Trigonal Ag3AlGa2S6 from first principles

This crystal was modelled from AgAlS2 (P3m1) by replacing 66.7% of the Al by Ga in an ordered pattern.

How was it computed?
HSE06: hybrid DFT (VASP), gave the structure
r2SCAN: meta-GGA DFT (VASP), relaxed for itself
PET-OMAD-S: machine-learned potential, relaxed for itself

Computing times, on virtual CPUs of a shared Intel Xeon server
Method | k-points | One run
HSE06 (VASP) | 2×2×2 | 8.4 min on 1 CPU
r2SCAN (VASP) | 5×5×4 | 4.5 min on 1 CPU
TPSS (VASP) | 5×5×4 | 4.8 min on 2 CPUs
PET-OMAD-S | n/a | under 1 s on 1 CPU
One run is the wall time to compute the 12-atom cell from scratch, at fixed geometry with those k-points, plus any analysis of its bands, orbitals and charges, which differs between methods. Semilocal runs correct the energies, forces and stresses of HSE06 (VASP) for a coarse k-mesh, and a single run's time leaves them out.

The formation energy's elemental references include the S8 molecule. The HSE06 k-mesh is coarse, which can put its gap about 0.1 eV off. A review of the runs doubts the band gap and volume per atom from TPSS (VASP), as this method may have relaxed the cell to another structure than the given one.

What does the calculation predict?
Band gap (eV): HSE06 gives 2.08, r2SCAN gives 1.45
Formation energy (eV/atom): HSE06 gives −0.580, r2SCAN gives −0.610, PET-OMAD-S gives −0.516
Volume per atom (Å³): HSE06 gives 18.73, r2SCAN gives 18.67, PET-OMAD-S gives 18.21
Bulk modulus (GPa): HSE06 gives 79, r2SCAN gives 80, PET-OMAD-S gives 82

In HSE06 the gap is indirect.

What is known of its stability?
At 0 K, PBEsol in the program GPAW finds no imaginary vibration at the zone centre, though PBEsol in the program VASP finds a vibration that is very soft or unstable.

Where are the atoms?
The crystal is trigonal (P31m). Its primitive cell in fractional coordinates:
a, b, c = 6.155, 6.155, 6.85 Å; α, β, γ = 90°, 90°, 120°
Al 0.3333 0 0.4554
Ga 0.6667 0.6667 0.4681
Ga 0 0.3333 0.4681
S 0.0057 0 0.6449
S 0.3333 0.6724 0.6449
S 0.661 0.3276 0.6449
S 0.0036 0.6703 0.2554
S 0.3333 0.3297 0.2554
S 0.663 0 0.2554
Ag 0.0051 0 0.0008
Ag 0.3333 0.6717 0.0008
Ag 0.6616 0.3283 0.0008